Relaxed structures: Ta3NbO10

In Ta3NbO10, every Nb atom was replaced by V or Sb. Each began in the structure of Ta3NbO10, and the atoms and the lattice relaxed within its symmetry.

Ta3SbO10 (Pmm2), unstable to distortion according to a learned potential, relaxed in PBE (GPAW):
{"group": "Pmm2", "cell": {"a": 3.837, "b": 7.463, "c": 6.245}, "sites": [["O", "1a", 0, 0, 0.1129], ["O", "1b", 0, 0.5, 0.8492], ["O", "1c", 0.5, 0, 0.4306], ["O", "1d", 0.5, 0.5, 0.5514], ["O", "2g", 0, 0.1654, 0.7119], ["O", "2g", 0, 0.2886, 0.3354], ["O", "2h", 0.5, 0.2826, 0.0237], ["Sb", "1b", 0, 0.5, 0.525], ["Ta", "1a", 0, 0, 0.4657], ["Ta", "2g", 0, 0.2502, 0.9986]]}

Ta3VO10 (Pmm2), held on the lattice of Ta3NbO10, relaxed in PBE (GPAW):
{"group": "Pmm2", "cell": {"a": 3.857, "b": 7.418, "c": 6.234}, "sites": [["O", "1a", 0, 0, 0.1239], ["O", "1b", 0, 0.5, 0.856], ["O", "1c", 0.5, 0, 0.4377], ["O", "1d", 0.5, 0.5, 0.5442], ["O", "2g", 0, 0.1676, 0.708], ["O", "2g", 0, 0.3137, 0.3354], ["O", "2h", 0.5, 0.2707, 0.0305], ["Ta", "1a", 0, 0, 0.4684], ["Ta", "2g", 0, 0.2544, 0.9932], ["V", "1b", 0, 0.5, 0.5098]]}
